Crystal record: CoNiSiS4 (Cm)

CoNiSiS4 was derived from CoNiSnS4 (Cm; itself made from FeTi2S4 by substitution) by replacing Sn by Si.

Structure relaxed by PBEsol in the program VASP. Relaxed separately: the machine-learned potential MACE-MPA-0.

Computing times, on virtual CPUs of a shared server
Method | k-points | One run
PBEsol (VASP) | 11×7×11 | 2.6 min on 4 CPUs
MACE-MPA-0 | n/a | under 1 s on 1 CPU
One run is the wall time to compute the 7-atom cell from scratch, at fixed geometry with those k-points, plus any analysis of its bands, orbitals and charges, which differs between methods.

The density of states is a broadened average over interpolated bands, and can be 20% or more from the value at the Fermi level itself. The properties listed below are for a state with no moment on Co or Ni. The formation energy's elemental references include the S8 molecule.

The crystal is monoclinic (Cm). Its primitive cell in JSON:
{"lattice_angstrom": [[0.0, 3.3127, 0.0], [-1.838, 0.0, 5.4682], [5.7677, -1.6563, 0.6218]], "species": ["S", "S", "S", "S", "Co", "Ni", "Si"], "fractional": [[0.1323, 0.8515, 0.2646], [0.8508, 0.1086, 0.7017], [0.6342, 0.3421, 0.2685], [0.3529, 0.5981, 0.7057], [0.2478, 0.2223, 0.4956], [0.0354, 0.1496, 0.0709], [0.7465, 0.7278, 0.493]]}

Formation energy (eV/atom): PBEsol gives −0.534, MACE-MPA-0 gives −0.409
Volume per atom (Å³): PBEsol gives 15.47, MACE-MPA-0 gives 16.30
Bulk modulus (GPa): MACE-MPA-0 gives 71
Density of states at E_F (states/eV per atom): PBEsol gives 0.47

It has no band gap in PBEsol, and the states at the Fermi level are mainly Ni d, Co d and S p.

At 0 K, MACE-MPA-0 finds no imaginary vibration in a supercell of 14 atoms.